Crystal record: Cu2ZnSiS3Te (P1)

Cu2ZnSiS3Te was built from Cu2ZnSiS3Te (Cm) by rearranging the S and Te atoms into a pattern of space group P1.

Method
GPAW relaxed the cell in PBEsol, with GPAW's PBE PAW data sets, plane waves to 550 eV, Gaussian smearing of 0.02 eV. That geometry also served for G0W0@PBEsol (VASP).

Computing times, on virtual CPUs of a shared Intel Xeon server
Method | k-points | One run
PBEsol (GPAW) | 4×4×4 | 8 min on 8 CPUs
r2SCAN (VASP) | 4×4×4 | not given
HSE06 (VASP) | 3×3×2 | not given
G0W0@PBEsol (VASP) | 2×2×2 | not given
evGW0@r2SCAN (VASP) | 2×2×1 | not given
One run is the wall time to compute the 16-atom cell from scratch, at fixed geometry with those k-points, plus any analysis of its bands, orbitals and charges, which differs between methods.

The G0W0@PBEsol gap is rough, as its basis and k-mesh aren't fully converged. Spin-orbit coupling is left out of the properties listed below, though the crystal holds Te. The formation energy's elemental references include the S8 molecule.

Properties
Band gap (eV): PBEsol gives 0.49, G0W0@PBEsol gives 1.23
Formation energy (eV/atom): PBEsol gives −0.436
Volume per atom (Å³): PBEsol gives 19.52

In PBEsol the gap is direct in this ordered cell; the valence edge is mainly Cu d, Te p and S p. The self-consistent evGW0@r2SCAN in the program VASP gives a band gap of 1.44 eV. The hybrid HSE06 in the program VASP disagrees on the band gap, giving 1.57 eV.

Stability
At 0 K, the machine-learned potential PET-OMat-S finds no imaginary vibration in a supercell of 64 atoms. In PBEsol another ordering, of space group Cm, lies 8 meV/atom lower.

Structure
The crystal is triclinic (P1). Its primitive cell in POSCAR format:
Cu2ZnSiS3Te
1.0
0.0585 -3.8216 5.4127
0.0546 3.7746 5.38
-7.6192 0.0042 0.0281
Si S Te Cu Zn
2 6 2 4 2
Direct
0.2541 0.2309 0.2499
0.7397 0.7271 0.7652
0.3488 0.3607 0.4911
0.8706 0.86 0.9805
0.8522 0.3774 0.7641
0.3587 0.8781 0.2426
0.3885 0.8406 0.7583
0.356 0.3601 0.0133
0.8555 0.3497 0.2478
0.8811 0.8767 0.5137
0.2895 0.7282 0.4965
0.7141 0.2221 0.976
0.7005 0.2792 0.5324
0.2404 0.7338 0.0004
0.2362 0.2278 0.7528
0.7311 0.7644 0.2313